Relaxed structures: Ti2V5W5

In Ti2V5W5, one V atom in 15 (next to 2 Ti, 3 V and 9 W) was replaced by Mn, Hf or Ta. All runs used one cell of 36 atoms, in which the atoms and the lattice relaxed.

Ti2V5W5 (P3m1), relaxed in r2SCAN:
{"group": "P3m1", "cell": {"a": 4.368, "c": 10.779}, "sites": [["Ti", "1a", 0, 0, 0.5022], ["Ti", "1a", 0, 0, 0.9997], ["V", "1a", 0, 0, 0.2542], ["V", "1a", 0, 0, 0.7517], ["V", "1b", "1/3", "2/3", 0.9127], ["V", "1c", "2/3", "1/3", 0.3401], ["V", "1c", "2/3", "1/3", 0.5916], ["W", "1b", "1/3", "2/3", 0.169], ["W", "1b", "1/3", "2/3", 0.4173], ["W", "1b", "1/3", "2/3", 0.6676], ["W", "1c", "2/3", "1/3", 0.0889], ["W", "1c", "2/3", "1/3", 0.8363]]}

Ti2V5W5 (P3m1), relaxed in PBEsol:
{"group": "P3m1", "cell": {"a": 4.346, "c": 10.67}, "sites": [["Ti", "1a", 0, 0, 0.4979], ["Ti", "1a", 0, 0, 0.9999], ["V", "1a", 0, 0, 0.2483], ["V", "1a", 0, 0, 0.7456], ["V", "1b", "1/3", "2/3", 0.0866], ["V", "1c", "2/3", "1/3", 0.4094], ["V", "1c", "2/3", "1/3", 0.6605], ["W", "1b", "1/3", "2/3", 0.332], ["W", "1b", "1/3", "2/3", 0.5822], ["W", "1b", "1/3", "2/3", 0.8306], ["W", "1c", "2/3", "1/3", 0.1642], ["W", "1c", "2/3", "1/3", 0.9116]]}

Ti2V5W5 (P3m1), relaxed in HSE06:
{"group": "P3m1", "cell": {"a": 4.342, "c": 10.817}, "sites": [["Ti", "1a", 0, 0, 0.0015], ["Ti", "1a", 0, 0, 0.4965], ["V", "1a", 0, 0, 0.2486], ["V", "1a", 0, 0, 0.7449], ["V", "1b", "1/3", "2/3", 0.0886], ["V", "1c", "2/3", "1/3", 0.4078], ["V", "1c", "2/3", "1/3", 0.6589], ["W", "1b", "1/3", "2/3", 0.3327], ["W", "1b", "1/3", "2/3", 0.5833], ["W", "1b", "1/3", "2/3", 0.8314], ["W", "1c", "2/3", "1/3", 0.1641], ["W", "1c", "2/3", "1/3", 0.9105]]}

Mn substituting for V (next to 2 Ti, 3 V and 9 W) in Ti2V5W5 (P3m1), 1 in 15, relaxed in r2SCAN:
{"group": "P31m", "cell": {"a": 7.557, "c": 10.742}, "sites": [["Mn", "1a", 0, 0, 0.2539], ["Ti", "1a", 0, 0, 0.0065], ["Ti", "1a", 0, 0, 0.4944], ["Ti", "2b", "1/3", "2/3", 0.0008], ["Ti", "2b", "1/3", "2/3", 0.5022], ["V", "1a", 0, 0, 0.7513], ["V", "2b", "1/3", "2/3", 0.2544], ["V", "2b", "1/3", "2/3", 0.7519], ["V", "3c", 0, 0.3306, 0.3382], ["V", "3c", 0, 0.3325, 0.5907], ["V", "3c", 0, 0.6674, 0.9134], ["W", "3c", 0, 0.3329, 0.8367], ["W", "3c", 0, 0.3348, 0.0888], ["W", "3c", 0, 0.6644, 0.4176], ["W", "3c", 0, 0.6672, 0.6672], ["W", "3c", 0, 0.6687, 0.1702]]}

Mn substituting for V (next to 2 Ti, 3 V and 9 W) in Ti2V5W5 (P3m1), 1 in 15, relaxed in PBEsol:
{"group": "P31m", "cell": {"a": 7.517, "c": 10.64}, "sites": [["Mn", "1a", 0, 0, 0.2541], ["Ti", "1a", 0, 0, 0.0059], ["Ti", "1a", 0, 0, 0.4955], ["Ti", "2b", "1/3", "2/3", 0.0011], ["Ti", "2b", "1/3", "2/3", 0.502], ["V", "1a", 0, 0, 0.7514], ["V", "2b", "1/3", "2/3", 0.2546], ["V", "2b", "1/3", "2/3", 0.7518], ["V", "3c", 0, 0.3309, 0.3379], ["V", "3c", 0, 0.3326, 0.5899], ["V", "3c", 0, 0.6673, 0.9141], ["W", "3c", 0, 0.3328, 0.8362], ["W", "3c", 0, 0.3342, 0.0884], ["W", "3c", 0, 0.6651, 0.418], ["W", "3c", 0, 0.6672, 0.6676], ["W", "3c", 0, 0.6684, 0.1705]]}

Mn substituting for V (next to 2 Ti, 3 V and 9 W) in Ti2V5W5 (P3m1), 1 in 15, relaxed in HSE06:
{"group": "P31m", "cell": {"a": 7.514, "c": 10.776}, "sites": [["Mn", "1a", 0, 0, 0.2548], ["Ti", "1a", 0, 0, 0.0081], ["Ti", "1a", 0, 0, 0.4915], ["Ti", "2b", "1/3", "2/3", 0.5039], ["Ti", "2b", "1/3", "2/3", 0.9996], ["V", "1a", 0, 0, 0.7504], ["V", "2b", "1/3", "2/3", 0.2555], ["V", "2b", "1/3", "2/3", 0.7517], ["V", "3c", 0, 0.3302, 0.3391], ["V", "3c", 0, 0.3328, 0.5913], ["V", "3c", 0, 0.6678, 0.9122], ["W", "3c", 0, 0.3328, 0.8363], ["W", "3c", 0, 0.3361, 0.0895], ["W", "3c", 0, 0.6622, 0.4172], ["W", "3c", 0, 0.6671, 0.6669], ["W", "3c", 0, 0.669, 0.1701]]}

Hf substituting for V (next to 2 Ti, 3 V and 9 W) in Ti2V5W5 (P3m1), 1 in 15, relaxed in r2SCAN:
{"group": "P31m", "cell": {"a": 7.606, "c": 10.819}, "sites": [["Hf", "1a", 0, 0, 0.2571], ["Ti", "1a", 0, 0, 0.5139], ["Ti", "1a", 0, 0, 0.9915], ["Ti", "2b", "1/3", "2/3", 0.5034], ["Ti", "2b", "1/3", "2/3", 0.9978], ["V", "1a", 0, 0, 0.752], ["V", "2b", "1/3", "2/3", 0.254], ["V", "2b", "1/3", "2/3", 0.7516], ["V", "3c", 0, 0.3354, 0.5926], ["V", "3c", 0, 0.3436, 0.3435], ["V", "3c", 0, 0.6651, 0.911], ["W", "3c", 0, 0.3327, 0.0872], ["W", "3c", 0, 0.3341, 0.8351], ["W", "3c", 0, 0.6588, 0.1658], ["W", "3c", 0, 0.6656, 0.6684], ["W", "3c", 0, 0.6663, 0.4182]]}

Hf substituting for V (next to 2 Ti, 3 V and 9 W) in Ti2V5W5 (P3m1), 1 in 15, relaxed in PBEsol:
{"group": "P31m", "cell": {"a": 7.568, "c": 10.705}, "sites": [["Hf", "1a", 0, 0, 0.2573], ["Ti", "1a", 0, 0, 0.5139], ["Ti", "1a", 0, 0, 0.9916], ["Ti", "2b", "1/3", "2/3", 0.5033], ["Ti", "2b", "1/3", "2/3", 0.9982], ["V", "1a", 0, 0, 0.752], ["V", "2b", "1/3", "2/3", 0.254], ["V", "2b", "1/3", "2/3", 0.7516], ["V", "3c", 0, 0.3354, 0.5915], ["V", "3c", 0, 0.343, 0.3427], ["V", "3c", 0, 0.6651, 0.9119], ["W", "3c", 0, 0.3326, 0.0867], ["W", "3c", 0, 0.3341, 0.8347], ["W", "3c", 0, 0.6591, 0.1663], ["W", "3c", 0, 0.6656, 0.6688], ["W", "3c", 0, 0.6662, 0.4187]]}

Hf substituting for V (next to 2 Ti, 3 V and 9 W) in Ti2V5W5 (P3m1), 1 in 15, relaxed in HSE06:
{"group": "P31m", "cell": {"a": 7.585, "c": 10.802}, "sites": [["Hf", "1a", 0, 0, 0.2587], ["Ti", "1a", 0, 0, 0.5213], ["Ti", "1a", 0, 0, 0.9861], ["Ti", "2b", "1/3", "2/3", 0.5045], ["Ti", "2b", "1/3", "2/3", 0.9968], ["V", "1a", 0, 0, 0.7524], ["V", "2b", "1/3", "2/3", 0.2545], ["V", "2b", "1/3", "2/3", 0.7514], ["V", "3c", 0, 0.3376, 0.5928], ["V", "3c", 0, 0.346, 0.3451], ["V", "3c", 0, 0.6633, 0.9094], ["W", "3c", 0, 0.333, 0.0875], ["W", "3c", 0, 0.3353, 0.8344], ["W", "3c", 0, 0.658, 0.1646], ["W", "3c", 0, 0.6639, 0.6685], ["W", "3c", 0, 0.6655, 0.418]]}

Ta substituting for V (next to 2 Ti, 3 V and 9 W) in Ti2V5W5 (P3m1), 1 in 15, relaxed in r2SCAN:
{"group": "P31m", "cell": {"a": 7.591, "c": 10.802}, "sites": [["Ta", "1a", 0, 0, 0.2555], ["Ti", "1a", 0, 0, 0.5095], ["Ti", "1a", 0, 0, 0.9943], ["Ti", "2b", "1/3", "2/3", 0.5031], ["Ti", "2b", "1/3", "2/3", 0.9985], ["V", "1a", 0, 0, 0.752], ["V", "2b", "1/3", "2/3", 0.2541], ["V", "2b", "1/3", "2/3", 0.7517], ["V", "3c", 0, 0.3346, 0.5924], ["V", "3c", 0, 0.3383, 0.3416], ["V", "3c", 0, 0.6658, 0.9117], ["W", "3c", 0, 0.3335, 0.0877], ["W", "3c", 0, 0.3338, 0.8356], ["W", "3c", 0, 0.6625, 0.1674], ["W", "3c", 0, 0.6659, 0.4182], ["W", "3c", 0, 0.666, 0.6681]]}

Ta substituting for V (next to 2 Ti, 3 V and 9 W) in Ti2V5W5 (P3m1), 1 in 15, relaxed in PBEsol:
{"group": "P31m", "cell": {"a": 7.554, "c": 10.693}, "sites": [["Ta", "1a", 0, 0, 0.2558], ["Ti", "1a", 0, 0, 0.5091], ["Ti", "1a", 0, 0, 0.9949], ["Ti", "2b", "1/3", "2/3", 0.503], ["Ti", "2b", "1/3", "2/3", 0.9988], ["V", "1a", 0, 0, 0.7519], ["V", "2b", "1/3", "2/3", 0.2543], ["V", "2b", "1/3", "2/3", 0.7517], ["V", "3c", 0, 0.3345, 0.5913], ["V", "3c", 0, 0.3381, 0.341], ["V", "3c", 0, 0.6658, 0.9125], ["W", "3c", 0, 0.3335, 0.0871], ["W", "3c", 0, 0.3337, 0.8351], ["W", "3c", 0, 0.6625, 0.1679], ["W", "3c", 0, 0.6657, 0.4187], ["W", "3c", 0, 0.6661, 0.6685]]}

Ta substituting for V (next to 2 Ti, 3 V and 9 W) in Ti2V5W5 (P3m1), 1 in 15, relaxed in HSE06:
{"group": "P31m", "cell": {"a": 7.56, "c": 10.804}, "sites": [["Ta", "1a", 0, 0, 0.2569], ["Ti", "1a", 0, 0, 0.5148], ["Ti", "1a", 0, 0, 0.9904], ["Ti", "2b", "1/3", "2/3", 0.5045], ["Ti", "2b", "1/3", "2/3", 0.9972], ["V", "1a", 0, 0, 0.7523], ["V", "2b", "1/3", "2/3", 0.2547], ["V", "2b", "1/3", "2/3", 0.7515], ["V", "3c", 0, 0.3363, 0.5928], ["V", "3c", 0, 0.3398, 0.3429], ["V", "3c", 0, 0.6644, 0.9103], ["W", "3c", 0, 0.3333, 0.0883], ["W", "3c", 0, 0.3346, 0.835], ["W", "3c", 0, 0.6617, 0.1664], ["W", "3c", 0, 0.665, 0.668], ["W", "3c", 0, 0.6657, 0.4175]]}
